Relaxed structures: RhCo6Ni2Al3

One point defect at a time was put into RhCo6Ni2Al3: Al-on-Co antisite (next to 4 Al, 4 Co, 2 Ni and 2 Rh); Rh-on-Co antisite (next to 4 Al, 4 Co, 2 Ni and 2 Rh); Al-on-Co antisite (next to 4 Al, 4 Co and 4 Ni). The perfect cell has 36 atoms. Its lattice was held, and the atoms relaxed.

RhCo6Ni2Al3 (Fmmm), spin-polarized, relaxed in r2SCAN:
{"group": "Fmmm", "cell": {"a": 4.902, "b": 7.821, "c": 14.718}, "sites": [["Al", "4a", 0, 0, 0], ["Al", "8i", 0, 0, 0.3301], ["Co", "8f", 0.25, 0.25, 0.25], ["Co", "16j", 0.25, 0.25, 0.0861], ["Ni", "8i", 0, 0, 0.1654], ["Rh", "4b", 0, 0, 0.5]]}

RhCo6Ni2Al3 (Fmmm), spin-polarized, relaxed in PBEsol (doubtful: it relaxed to a cell whose proportions differ from the given one's by over 8%):
{"group": "Fmmm", "cell": {"a": 4.985, "b": 7.271, "c": 14.986}, "sites": [["Al", "4a", 0, 0, 0], ["Al", "8i", 0, 0, 0.3305], ["Co", "8f", 0.25, 0.25, 0.25], ["Co", "16j", 0.25, 0.25, 0.0872], ["Ni", "8i", 0, 0, 0.1665], ["Rh", "4b", 0, 0, 0.5]]}

A neutral Al-on-Co antisite (next to 4 Al, 4 Co, 2 Ni and 2 Rh) in RhCo6Ni2Al3 (Fmmm), 36-atom cell, spin-polarized, relaxed in r2SCAN (doubtful: the cells may differ in a second way, such as a distortion that only some of them made, so their differences needn't come from the stated change):
36
Lattice="0 -7.8213 0 7.3532 -3.9106 0 0 3.9106 7.3588" pbc="T T T"
Al 4.902 -7.821 0.294
Rh 4.902 -3.911 0.303
Al 1.226 -5.866 1.005
Co 1.226 -1.955 1.045
Co 6.116 -9.77 1.388
Co 3.688 -5.873 1.388
Co 6.16 -5.878 1.375
Co 3.644 -1.944 1.375
Ni 2.462 -3.909 2.282
Ni 7.342 -3.913 2.282
Al 2.465 -7.831 2.393
Al 7.339 -7.812 2.393
Ni 4.902 -7.821 2.72
Al 4.902 -3.911 2.781
Co 1.226 -1.955 3.421
Co 1.226 -5.866 3.484
Co 3.663 -5.882 3.788
Co 6.136 -5.878 3.796
Co 3.668 -1.943 3.796
Co 6.141 -1.939 3.788
Al 2.446 -3.914 4.722
Al 0.005 0.003 4.722
Ni 7.345 -7.826 4.787
Ni 2.46 0.005 4.787
Ni 4.902 -3.911 5.183
Al 4.902 0 5.154
Co 1.226 -1.955 5.801
Co 1.226 1.955 5.884
Co 6.142 -5.869 6.213
Co 3.686 -5.844 6.2
Co 3.663 -1.953 6.213
Co 6.118 -1.977 6.2
Al 7.309 -7.873 7.176
Rh 2.422 -3.886 7.248
Rh 0.029 -0.024 7.248
Al 2.496 0.052 7.176

A neutral Al-on-Co antisite (next to 4 Al, 4 Co, 2 Ni and 2 Rh) in RhCo6Ni2Al3 (Fmmm), 36-atom cell, spin-polarized, relaxed in PBEsol (doubtful: it relaxed to a cell whose proportions differ from the given one's by over 8%):
36
Lattice="0 -7.2709 0 7.4777 -3.6355 0 0 3.6355 7.493" pbc="T T T"
Rh 2.472 -7.3 0.018
Al 4.985 -7.271 0.011
Rh 0.021 -3.606 0.018
Rh 4.985 -3.635 0.001
Co 6.222 -9.09 1.307
Al 1.246 -5.453 1.257
Co 3.749 -5.451 1.307
Co 6.203 -5.457 1.312
Co 1.246 -1.818 1.318
Co 3.767 -1.814 1.312
Ni 4.985 -7.271 2.504
Ni 2.488 -3.603 2.48
Al 4.985 -3.635 2.545
Ni 0.004 -0.032 2.48
Al 7.438 -7.213 2.578
Al 2.533 -0.057 2.578
Co 1.246 -5.453 3.734
Co 3.723 -5.448 3.736
Co 6.248 -1.823 3.736
Co 6.21 -5.44 3.77
Co 1.246 -1.818 3.761
Co 3.76 -1.831 3.77
Al 2.488 -3.634 4.945
Al 0.005 -0.002 4.945
Al 4.985 -7.271 4.962
Ni 7.473 -7.269 4.998
Ni 4.985 -3.635 5.008
Ni 2.497 -0.002 4.998
Co 1.246 1.818 6.143
Co 3.756 -5.431 6.171
Co 6.255 -5.448 6.219
Co 1.246 -1.818 6.174
Co 3.715 -1.823 6.219
Co 6.215 -1.84 6.171
Al 7.443 -0.099 7.448
Al 2.527 0.099 7.448

A neutral Rh-on-Co antisite (next to 4 Al, 4 Co, 2 Ni and 2 Rh) in RhCo6Ni2Al3 (Fmmm), 36-atom cell, spin-polarized, relaxed in r2SCAN (doubtful: the cells may differ in a second way, such as a distortion that only some of them made, so their differences needn't come from the stated change):
36
Lattice="0 -7.8213 0 7.3532 -3.9106 0 0 3.9106 7.3588" pbc="T T T"
Rh 2.485 -7.808 0.108
Rh 7.319 -7.835 0.108
Al 2.451 -3.942 0.155
Al 0.001 0.032 0.155
Co 6.161 -5.851 1.139
Co 3.643 -1.97 1.139
Co 6.053 -9.775 1.15
Co 3.752 -5.867 1.15
Rh 1.226 -5.866 1.542
Co 1.226 -1.955 1.5
Ni 4.902 -7.821 2.174
Al 4.902 -3.911 2.211
Al 0.005 -3.903 2.631
Ni 2.498 -3.879 2.59
Ni 7.307 -3.942 2.59
Al 2.447 -0.008 2.631
Co 3.651 -5.854 3.567
Co 6.128 -5.856 3.553
Co 3.676 -1.965 3.553
Co 6.154 -1.967 3.567
Co 1.226 -1.955 3.892
Co 1.226 -5.866 4.039
Al 4.902 -7.821 4.573
Ni 4.902 -3.911 4.644
Al 2.442 -3.903 4.995
Al 0.009 -0.008 4.995
Ni 7.323 -7.815 5.057
Ni 2.481 -0.007 5.057
Co 3.647 -5.857 5.978
Co 6.132 -5.861 5.97
Co 3.672 -1.96 5.97
Co 6.157 -1.964 5.978
Co 1.226 -1.955 6.25
Co 1.226 1.955 6.378
Al 4.902 -3.911 7.059
Rh 4.902 0 7.053

A neutral Rh-on-Co antisite (next to 4 Al, 4 Co, 2 Ni and 2 Rh) in RhCo6Ni2Al3 (Fmmm), 36-atom cell, spin-polarized, relaxed in PBEsol (doubtful: it relaxed to a cell whose proportions differ from the given one's by over 8%):
36
Lattice="0 -7.2709 0 7.4777 -3.6355 0 0 3.6355 7.493" pbc="T T T"
Al 2.492 -3.618 0
Al 0.001 -0.018 0
Co 6.168 -9.077 1.296
Rh 1.246 -5.453 1.297
Co 3.803 -5.465 1.296
Co 6.237 -5.452 1.303
Co 1.246 -1.818 1.312
Co 3.733 -1.818 1.303
Ni 4.985 -7.271 2.497
Al 7.472 -7.257 2.548
Ni 7.45 -3.656 2.521
Ni 2.52 -3.615 2.521
Al 4.985 -3.635 2.54
Al 2.498 -0.013 2.548
Co 3.731 -5.457 3.74
Co 6.224 -5.452 3.75
Co 1.246 -1.818 3.746
Co 3.746 -1.818 3.75
Co 6.239 -1.814 3.74
Co 1.246 -5.453 3.826
Al 4.985 -7.271 4.944
Ni 7.473 -7.268 5.003
Al 2.497 -3.629 4.954
Ni 4.985 -3.635 4.996
Al 7.473 -3.642 4.954
Ni 2.498 -0.002 5.003
Co 3.75 -5.461 6.176
Co 6.234 -5.459 6.189
Co 1.246 -1.818 6.161
Co 3.736 -1.812 6.189
Co 6.221 -1.81 6.176
Co 1.246 1.818 6.2
Rh 2.526 -3.665 7.46
Al 4.985 -3.635 7.482
Rh 7.444 -3.606 7.46
Rh 4.985 0 7.485

A neutral Al-on-Co antisite (next to 4 Al, 4 Co and 4 Ni) in RhCo6Ni2Al3 (Fmmm), 36-atom cell, spin-polarized, relaxed in r2SCAN:
{"group": "F222", "cell": {"a": 7.821, "b": 14.706, "c": 14.718}, "sites": [["Al", "4b", 0, 0, 0.5], ["Al", "4d", 0.25, 0.25, 0.75], ["Al", "8h", 0.25, 0.25, 0.08], ["Al", "8i", 0.25, 0.0836, 0.25], ["Al", "16k", 0.2453, 0.0861, 0.9177], ["Co", "4a", 0, 0, 0], ["Co", "8f", 0, 0.1658, 0], ["Co", "8f", 0, 0.1685, 0.5], ["Co", "8g", 0, 0, 0.1634], ["Co", "8g", 0, 0, 0.3347], ["Co", "16k", 0.0004, 0.1659, 0.3368], ["Co", "16k", 0.001, 0.1672, 0.1645], ["Ni", "8h", 0.25, 0.25, 0.5841], ["Ni", "16k", 0.2488, 0.0809, 0.4172], ["Rh", "4c", 0.25, 0.25, 0.25], ["Rh", "8i", 0.25, 0.0828, 0.75]]}

A neutral Al-on-Co antisite (next to 4 Al, 4 Co and 4 Ni) in RhCo6Ni2Al3 (Fmmm), 36-atom cell, spin-polarized, relaxed in PBEsol (doubtful: it relaxed to a cell whose proportions differ from the given one's by over 8%):
{"group": "F222", "cell": {"a": 7.271, "b": 14.955, "c": 14.986}, "sites": [["Al", "4b", 0, 0, 0.5], ["Al", "4d", 0.25, 0.25, 0.75], ["Al", "8h", 0.25, 0.25, 0.08], ["Al", "8i", 0.25, 0.083, 0.25], ["Al", "16k", 0.24, 0.0863, 0.9169], ["Co", "4a", 0, 0, 0], ["Co", "8f", 0, 0.1659, 0.5], ["Co", "8f", 0, 0.1686, 0], ["Co", "8g", 0, 0, 0.1649], ["Co", "8g", 0, 0, 0.337], ["Co", "16k", 0.0009, 0.1656, 0.3383], ["Co", "16k", 0.0021, 0.1679, 0.1641], ["Ni", "8h", 0.25, 0.25, 0.5838], ["Ni", "16k", 0.2453, 0.0825, 0.083], ["Rh", "4c", 0.25, 0.25, 0.25], ["Rh", "8i", 0.25, 0.0837, 0.75]]}
